GeSnF4 (P4/nmm)

This crystal was derived from PbSnF4 (P4/nmm) by replacing Pb by Ge.

The geometry is from rev-vdW-DF2 (VASP, 520 eV cutoff) under symmetry constraints. Single-point runs followed with the hybrid HSE06@PBE (GPAW) and LDA (GPAW).

Computing times, on virtual CPUs of a shared server
Method | k-points | One run
rev-vdW-DF2 (VASP) | 6×6×3 | not given
LDA (GPAW) | 6×6×3 | 2.4 min on 2 CPUs
r2SCAN (GPAW) | 6×6×3 | 4.3 min on 4 CPUs
HSE06@PBE (GPAW) | 4×4×2 | 3.2 min on 4 CPUs
One run is the wall time to compute the 12-atom cell from scratch, at fixed geometry with those k-points, plus any analysis of its bands, orbitals and charges, which differs between methods.

A machine-learned potential finds that this structure, once disturbed, distorts and gains at least 78 meV per atom.

The crystal is tetragonal (P4/nmm). Its primitive cell in JSON:
{"lattice_angstrom": [[4.3958, 0.0, 0.0], [0.0, 4.3958, 0.0], [0.0, 0.0, 9.4559]], "species": ["F", "F", "F", "F", "F", "F", "F", "F", "Sn", "Sn", "Ge", "Ge"], "fractional": [[0.0, 0.5, 0.3693], [0.5, 0.0, 0.6307], [0.5, 0.5, 0.5], [0.0, 0.0, 0.5], [0.0, 0.0, 0.196], [0.5, 0.5, 0.196], [0.5, 0.5, 0.804], [0.0, 0.0, 0.804], [0.0, 0.5, 0.1306], [0.5, 0.0, 0.8694], [0.0, 0.5, 0.578], [0.5, 0.0, 0.422]]}

Property | Method and value
Band gap (eV) | rev-vdW-DF2 gives 2.83, HSE06@PBE gives 3.75, LDA gives 2.74
Formation energy (eV/atom) | rev-vdW-DF2 gives −2.158
Volume per atom (Å³) | rev-vdW-DF2 gives 15.23
Harmonic-mean electron mass (m_e) | LDA gives 1.224
Harmonic-mean hole mass (m_e) | LDA gives 1.64

In rev-vdW-DF2 the gap is nearly direct; the valence edge is mainly F p and Sn s; the conduction edge is mainly Ge p and F p. Local-orbital LDA in the program SIESTA disagrees on the harmonic-mean electron mass, giving 0.756 m_e.